Relaxed structures: Si2CGe

Biaxial strain was applied to Si2CGe in the (100) plane. Positive strain is tensile. Indices refer to the conventional cell of the ordered crystal (I-42d). The atoms and the rest of the lattice relaxed, so that the only stress is the imposed one.

Si2CGe (I-42d), relaxed in PBEsol (GPAW):
{"group": "I-42d", "cell": {"a": 4.981, "c": 9.619}, "sites": [["C", "4b", 0, 0, 0.5], ["Ge", "4a", 0, 0, 0], ["Si", "8d", 0.1766, 0.25, 0.625]]}

Si2CGe (I-42d), relaxed in LDA (CP2K):
{"group": "I-42d", "cell": {"a": 4.921, "c": 9.535}, "sites": [["C", "4b", 0, 0, 0.5], ["Ge", "4a", 0, 0, 0], ["Si", "8d", 0.1787, 0.25, 0.625]]}

Si2CGe (I-42d), -1.5% biaxial strain in the (100) plane, relaxed in PBEsol (GPAW):
{"group": "I2_12_12_1", "cell": {"a": 4.907, "b": 5.037, "c": 9.475}, "sites": [["C", "4c", 0, 0.25, 0.1252], ["Ge", "4c", 0, 0.25, 0.6242], ["Si", "4a", 0.1765, 0, 0.25], ["Si", "4b", 0.25, 0.4263, 0]]}

Si2CGe (I-42d), -0.75% biaxial strain in the (100) plane, relaxed in PBEsol (GPAW):
{"group": "I2_12_12_1", "cell": {"a": 4.944, "b": 5.009, "c": 9.547}, "sites": [["C", "4c", 0, 0.25, 0.1251], ["Ge", "4c", 0, 0.25, 0.6246], ["Si", "4a", 0.1765, 0, 0.25], ["Si", "4b", 0.25, 0.4265, 0]]}

Si2CGe (I-42d), +0.75% biaxial strain in the (100) plane, relaxed in PBEsol (GPAW):
{"group": "I2_12_12_1", "cell": {"a": 4.953, "b": 5.019, "c": 9.691}, "sites": [["C", "4c", 0, 0.25, 0.1251], ["Ge", "4c", 0, 0.25, 0.6246], ["Si", "4a", 0.1767, 0.5, 0.25], ["Si", "4b", 0.25, 0.0734, 0]]}

Si2CGe (I-42d), +1.5% biaxial strain in the (100) plane, relaxed in PBEsol (GPAW):
{"group": "I2_12_12_1", "cell": {"a": 4.924, "b": 5.056, "c": 9.763}, "sites": [["C", "4c", 0, 0.25, 0.1252], ["Ge", "4c", 0, 0.25, 0.6243], ["Si", "4a", 0.1768, 0.5, 0.25], ["Si", "4b", 0.25, 0.0733, 0]]}

Si2CGe (I-42d), +1.5% biaxial strain in the (100) plane, relaxed in r2SCAN (VASP):
{"group": "I2_12_12_1", "cell": {"a": 4.921, "b": 5.046, "c": 9.788}, "sites": [["C", "4c", 0, 0.25, 0.1251], ["Ge", "4c", 0, 0.25, 0.6244], ["Si", "4a", 0.1802, 0.5, 0.25], ["Si", "4b", 0.25, 0.07, 0]]}

Si2CGe (I-42d), +1.5% biaxial strain in the (100) plane, relaxed in LDA (CP2K):
{"group": "I2_12_12_1", "cell": {"a": 4.868, "b": 4.994, "c": 9.678}, "sites": [["C", "4c", 0, 0.25, 0.1251], ["Ge", "4c", 0, 0.25, 0.6243], ["Si", "4a", 0.179, 0.5, 0.25], ["Si", "4b", 0.25, 0.0712, 0]]}

Si2CGe (I-42d), +1.5% biaxial strain in the (100) plane, other dimensions held, relaxed in PBEsol (GPAW):
{"group": "I2_12_12_1", "cell": {"a": 4.981, "b": 5.056, "c": 9.763}, "sites": [["C", "4c", 0, 0.25, 0.1251], ["Ge", "4c", 0, 0.25, 0.6246], ["Si", "4a", 0.1771, 0.5, 0.25], ["Si", "4b", 0.25, 0.073, 0]]}
